Relaxed structures: BiSbSeTe2

Sheets with different numbers of (001) layers were taken from layered BiSbSeTe2, stacked as in the bulk. Indices refer to the conventional cell of the ordered crystal (P21/m). On the hexagonal axes of the simpler crystal in which Sb and Bi aren't told apart, (001) is of the type {0001}. Each sheet stands free in vacuum, and its atoms and in-plane lattice relaxed.

A sheet of BiSbSeTe2 (P21/m), 1 layer, relaxed in PBE+D3(BJ) (GPAW):
10
Lattice="4.2077 0 0 0 7.3013 0 0 0 20.1323" pbc="T T F"
Te 3.156 0.553 6.472
Te 1.052 4.308 6.485
Sb 3.156 5.488 8.209
Bi 1.052 1.82 8.279
Se 1.052 6.651 10.04
Se 3.156 3.073 10.093
Bi 3.156 0.603 11.854
Sb 1.052 4.236 11.923
Te 3.156 5.416 13.647
Te 1.052 1.87 13.66

A sheet of BiSbSeTe2 (P21/m), 2 layers, relaxed in PBE+D3(BJ) (GPAW):
20
Lattice="4.2192 0 0 0 7.3164 0 0 0 29.9893" pbc="T T F"
Te 3.164 0.554 6.456
Te 1.055 4.315 6.469
Sb 3.164 5.495 8.187
Bi 1.055 1.821 8.255
Se 1.055 6.658 10.011
Se 3.164 3.085 10.067
Bi 3.164 0.603 11.808
Sb 1.055 4.246 11.891
Te 1.055 1.862 13.616
Te 3.164 5.435 13.622
Te 3.164 2.993 16.373
Te 1.055 6.737 16.367
Sb 3.164 0.61 18.098
Bi 1.055 4.253 18.181
Se 1.055 1.771 19.922
Se 3.164 5.514 19.978
Bi 3.164 3.035 21.734
Sb 1.055 6.677 21.803
Te 3.164 0.54 23.52
Te 1.055 4.302 23.533
